Relaxed structures: Mg2Cd3S4Se

Films of Mg2Cd3S4Se with (11-20) faces were cut to different thicknesses. Each has the bulk's composition, and bare surfaces. Indices refer to the conventional cell of the ordered crystal (R3m). The in-plane lattice was held at the bulk's, and all atoms relaxed.

The (11-20) surface of Mg2Cd3S4Se (R3m), 4.1 Å film, relaxed in HSE06:
20
Lattice="17.0704 0.0064 0 -1.0045 7.0919 0 0 0 15.0546" pbc="T T F"
Se 14.673 2.446 6.331
S -0.05 6.317 6.336
S 4.08 1.891 6.391
S 7.256 4.411 6.394
S 10.229 7.052 6.524
Cd 2.198 6.801 7.149
Cd 6.339 2.271 7.239
Mg 9.398 4.949 7.21
Cd 13.526 0.257 7.261
Mg 16.696 0.872 7.515
Mg 16.193 4.417 7.54
Mg 9.901 1.403 7.844
Cd 13.023 3.803 7.793
Cd 5.837 5.817 7.815
Cd 2.701 3.255 7.906
S 10.731 3.506 8.531
S 7.758 0.865 8.661
S 0.452 2.771 8.718
S 3.578 5.437 8.664
Se 14.171 5.992 8.723

The (11-20) surface of Mg2Cd3S4Se (R3m), 4.1 Å film, relaxed in PBEsol:
20
Lattice="16.9172 0 0 -0.9981 7.047 0 0 0 15.0546" pbc="T T F"
Se 14.53 2.435 6.316
S -0.048 6.29 6.31
S 4.046 1.87 6.389
S 7.191 4.341 6.382
S 10.143 7.02 6.477
Mg 9.312 4.936 7.24
Cd 2.174 6.751 7.166
Cd 13.402 0.256 7.271
Cd 6.281 2.225 7.273
Mg 16.543 0.874 7.512
Mg 16.044 4.397 7.542
Mg 9.811 1.413 7.814
Cd 12.903 3.78 7.783
Cd 5.782 5.748 7.781
Cd 2.673 3.227 7.888
S 10.642 3.496 8.578
S 7.69 0.817 8.673
S 0.452 2.767 8.745
S 3.547 5.394 8.666
Se 14.031 5.958 8.739

The (11-20) surface of Mg2Cd3S4Se (R3m), 4.1 Å film, relaxed in r2SCAN:
20
Lattice="17.0603 0.008 0 -1.0032 7.0831 0 0 0 15.0546" pbc="T T F"
Se 14.666 2.445 6.327
S -0.043 6.308 6.333
S 4.083 1.885 6.376
S 7.255 4.391 6.384
S 10.222 7.06 6.518
Mg 9.387 4.96 7.215
Cd 2.2 6.791 7.162
Cd 13.513 0.26 7.273
Cd 6.331 2.257 7.258
Mg 16.685 0.871 7.512
Mg 16.184 4.412 7.542
Mg 9.889 1.418 7.84
Cd 13.012 3.802 7.781
Cd 5.83 5.799 7.797
Cd 2.702 3.249 7.892
S 10.723 3.518 8.537
S 7.757 0.85 8.67
S 0.458 2.767 8.721
S 3.581 5.427 8.678
Se 14.164 5.987 8.728

The (11-20) surface of Mg2Cd3S4Se (R3m), 6.2 Å film, relaxed in HSE06:
30
Lattice="17.0704 0.0064 0 -1.0045 7.0919 0 0 0 17.1092" pbc="T T F"
Se 14.098 3.251 6.198
S 4.03 1.763 6.361
S 7.159 4.591 6.374
S 10.952 0.266 6.497
S 0.03 5.957 6.503
Cd 13.307 0.882 6.764
Cd 6.387 2.307 6.815
Mg 16.485 3.696 6.842
Cd 2.39 6.532 6.844
Mg 9.433 5.068 6.855
S 7.648 0.985 8.555
Mg 10.092 1.299 8.555
S 0.54 2.379 8.555
Cd 3.115 2.713 8.555
S 10.575 3.753 8.555
Cd 13.156 4.072 8.555
S 3.687 5.209 8.555
Cd 6.24 5.55 8.555
Se 13.696 6.666 8.555
Mg -0.821 6.998 8.555
Cd 13.307 0.882 10.346
Cd 6.387 2.307 10.294
Mg 16.485 3.696 10.267
Mg 9.433 5.068 10.254
Cd 2.39 6.532 10.265
S 10.952 0.266 10.612
S 0.03 5.957 10.606
S 4.03 1.763 10.748
S 7.159 4.591 10.735
Se 14.098 3.251 10.911

The (11-20) surface of Mg2Cd3S4Se (R3m), 6.2 Å film, relaxed in PBEsol:
30
Lattice="16.9172 0 0 -0.9981 7.047 0 0 0 17.1092" pbc="T T F"
Se 13.95 3.23 6.194
S 3.981 1.755 6.36
S 7.073 4.56 6.367
S 10.844 0.274 6.476
S 0.031 5.94 6.482
Cd 13.176 0.884 6.818
Cd 6.31 2.3 6.869
Mg 16.338 3.672 6.852
Mg 9.351 5.028 6.866
Cd 2.368 6.499 6.902
S 7.572 0.953 8.555
Mg 10.012 1.274 8.555
S 0.555 2.364 8.555
Cd 3.102 2.676 8.555
S 10.501 3.715 8.555
Cd 13.06 4.012 8.555
S 3.672 5.154 8.555
Cd 6.206 5.487 8.555
Se 13.575 6.597 8.555
Mg -0.794 6.949 8.555
Cd 6.31 2.3 10.241
Mg 9.351 5.028 10.244
Cd 2.368 6.499 10.208
Cd 13.176 0.884 10.292
Mg 16.338 3.672 10.257
S 10.844 0.274 10.633
S 0.031 5.94 10.627
S 3.981 1.755 10.749
S 7.073 4.56 10.742
Se 13.95 3.23 10.915

The (11-20) surface of Mg2Cd3S4Se (R3m), 6.2 Å film, relaxed in r2SCAN:
30
Lattice="17.0603 0.008 0 -1.0032 7.0831 0 0 0 17.1092" pbc="T T F"
Se 14.09 3.249 6.191
S 4.018 1.766 6.351
S 7.157 4.587 6.363
S 10.94 0.272 6.496
S 0.032 5.955 6.502
Cd 13.293 0.889 6.785
Cd 6.369 2.312 6.834
Mg 16.478 3.693 6.836
Mg 9.434 5.061 6.849
Cd 2.391 6.527 6.868
S 7.642 0.977 8.555
Mg 10.083 1.3 8.555
S 0.538 2.378 8.555
Cd 3.114 2.698 8.555
S 10.572 3.749 8.555
Cd 13.158 4.05 8.555
S 3.701 5.191 8.555
Cd 6.254 5.53 8.555
Se 13.694 6.648 8.555
Mg -0.819 6.992 8.555
Cd 2.391 6.527 10.242
Cd 13.293 0.889 10.324
Cd 6.369 2.312 10.275
Mg 16.478 3.693 10.274
Mg 9.434 5.061 10.261
S 10.94 0.272 10.613
S 0.032 5.955 10.607
S 7.157 4.587 10.746
S 4.018 1.766 10.758
Se 14.09 3.249 10.918

The (11-20) surface of Mg2Cd3S4Se (R3m), 8.2 Å film, relaxed in HSE06:
40
Lattice="17.0704 0.0064 0 -1.0045 7.0919 0 0 0 19.1638" pbc="T T F"
Se 14.111 3.226 6.082
S 4.074 1.745 6.31
S 7.129 4.582 6.324
S 10.973 0.273 6.501
S 0.015 5.974 6.512
Cd 13.318 0.914 6.856
Cd 6.391 2.318 6.937
Mg 16.409 3.748 6.971
Mg 9.351 5.12 6.966
Cd 2.352 6.576 6.956
Cd 13.037 4.143 8.297
Cd 3.076 2.769 8.376
Cd 6.134 5.609 8.382
Mg 10.097 1.339 8.482
Mg -0.854 7.058 8.48
S 7.666 1 8.629
S 0.536 2.417 8.604
S 10.515 3.786 8.606
S 3.619 5.244 8.64
Se 13.672 6.684 8.633
S 4.122 1.698 10.523
Se 14.174 3.138 10.531
S 7.163 4.546 10.535
S 11.018 0.24 10.558
S 0.034 5.963 10.56
Mg -0.352 3.512 10.684
Mg 9.595 4.885 10.682
Cd 6.636 2.063 10.781
Cd 2.573 6.315 10.788
Cd 13.539 0.597 10.867
Mg 16.912 0.202 12.193
Mg 9.853 1.574 12.197
Cd 2.854 3.03 12.208
Cd 5.889 5.864 12.227
Cd 12.816 4.46 12.308
S 0.517 2.428 12.652
S 10.471 3.819 12.663
S 7.631 1.036 12.84
S 3.572 5.291 12.854
Se 13.608 6.772 13.082

The (11-20) surface of Mg2Cd3S4Se (R3m), 8.2 Å film, relaxed in PBEsol:
40
Lattice="16.9172 0 0 -0.9981 7.047 0 0 0 19.1638" pbc="T T F"
Se 13.967 3.196 6.082
S 4.035 1.73 6.322
S 7.039 4.546 6.324
S 10.873 0.283 6.475
S 0.019 5.955 6.484
Cd 13.189 0.916 6.924
Cd 6.316 2.314 7.012
Mg 16.252 3.734 7.009
Mg 9.257 5.093 6.998
Cd 2.325 6.544 7.024
Cd 12.925 4.093 8.294
Cd 3.06 2.739 8.383
Cd 6.08 5.558 8.383
Mg 10.017 1.324 8.473
Mg -0.832 7.018 8.467
S 0.547 2.407 8.625
S 10.431 3.757 8.626
S 7.592 0.973 8.652
S 3.593 5.194 8.66
Se 13.549 6.618 8.655
S 10.931 0.234 10.538
S 4.092 1.671 10.503
Se 14.048 3.095 10.509
S 7.093 4.497 10.512
S 0.048 5.93 10.538
Mg -0.333 3.494 10.697
Mg 9.518 4.848 10.691
Cd 6.58 2.034 10.781
Cd 2.561 6.262 10.781
Cd 13.424 0.569 10.87
Cd 2.824 3.021 12.14
Mg 16.751 0.211 12.155
Mg 9.756 1.569 12.166
Cd 12.69 4.439 12.239
Cd 5.817 5.837 12.152
S 0.518 2.431 12.68
S 10.374 3.807 12.689
S 7.538 1.023 12.84
S 3.536 5.254 12.842
Se 13.468 6.72 13.082

The (11-20) surface of Mg2Cd3S4Se (R3m), 8.2 Å film, relaxed in r2SCAN:
40
Lattice="17.0603 0.008 0 -1.0032 7.0831 0 0 0 19.1638" pbc="T T F"
Se 14.103 3.222 6.071
S 4.071 1.745 6.298
S 7.121 4.577 6.311
S 10.967 0.279 6.502
S 0.018 5.974 6.515
Cd 13.308 0.924 6.884
Cd 6.376 2.325 6.968
Mg 16.401 3.747 6.963
Mg 9.345 5.114 6.958
Cd 2.352 6.578 6.989
Cd 13.03 4.128 8.289
Cd 3.074 2.758 8.369
Cd 6.134 5.595 8.376
Mg 10.093 1.339 8.486
Mg -0.853 7.052 8.484
S 7.664 0.993 8.638
S 0.535 2.417 8.601
S 10.508 3.784 8.603
Se 13.667 6.669 8.643
S 3.624 5.229 8.655
S 4.126 1.687 10.509
Se 14.169 3.127 10.521
S 7.162 4.535 10.525
S 11.01 0.242 10.56
S 0.034 5.959 10.563
Mg -0.352 3.511 10.68
Mg 9.592 4.881 10.678
Cd 6.636 2.054 10.788
Cd 2.573 6.3 10.795
Cd 13.532 0.587 10.875
Mg 16.902 0.206 12.201
Mg 9.847 1.572 12.206
Cd 2.853 3.036 12.175
Cd 5.875 5.867 12.195
Cd 12.806 4.465 12.279
S 0.519 2.432 12.649
S 10.465 3.82 12.662
S 7.623 1.035 12.853
S 3.57 5.286 12.866
Se 13.602 6.764 13.093
